Crystal record: MnFeAu2 (Pmmm)

MnFeAu2 was derived from MnFePt2 (Pmmm; itself made from NiFe by substitution) by replacing Pt by Au.

How was it computed?
We optimised the atoms and lattice with plane-wave PBEsol in VASP, keeping the symmetry. We then ran r2SCAN (VASP) on the result. For comparison we relaxed it with the machine-learned potential PET-OMat-S.

Computing times, on virtual CPUs of a shared server
Method | k-points | One run
PBEsol (VASP) | 9×9×7 | 3.2 min on 8 CPUs
r2SCAN (VASP) | 9×9×7 | 7.7 min on 12 CPUs
PET-OMat-S | n/a | under 1 s on 1 CPU
One run is the wall time to compute the 8-atom cell from scratch, at fixed geometry with those k-points, plus any analysis of its bands, orbitals and charges, which differs between methods.

The density of states is a broadened average over interpolated bands, and can be 20% or more from the value at the Fermi level itself. The formation energy's elemental references include antiferromagnetic fcc Mn. Bulk MnFeAu2 was computed with one antiparallel order, which can lower its symmetry. At its relaxed geometry under PBEsol, the parallel order ends about 85 meV per magnetic atom higher, and no other order was tried.

What does the calculation predict?
Method | Formation energy (eV/atom) | Volume per atom (Å³) | Bulk modulus (GPa) | Density of states within 0.4 eV of E_F (states/eV per atom)
PBEsol | 0.122 | 14.90 | n/a | 0.90
PET-OMat-S | 0.084 | 15.77 | 123 | n/a
r2SCAN | n/a | n/a | n/a | 0.66

It has no band gap in PBEsol.

What is known of its stability?
At 0 K, PET-OMat-S finds it unstable, with imaginary vibration at the zone centre (down to 47i cm⁻¹). In PBEsol it is unstable against its elements.

Where are the atoms?
{"space_group": "Pmmm (No. 47)", "abc_angstrom": [2.912, 3.488, 5.867], "angles": [90, 90, 90], "sites": [["Mn", "1c", 0, 0, 0.5], ["Fe", "1a", 0, 0, 0], ["Au", "2t", 0.5, 0.5, 0.2433]]}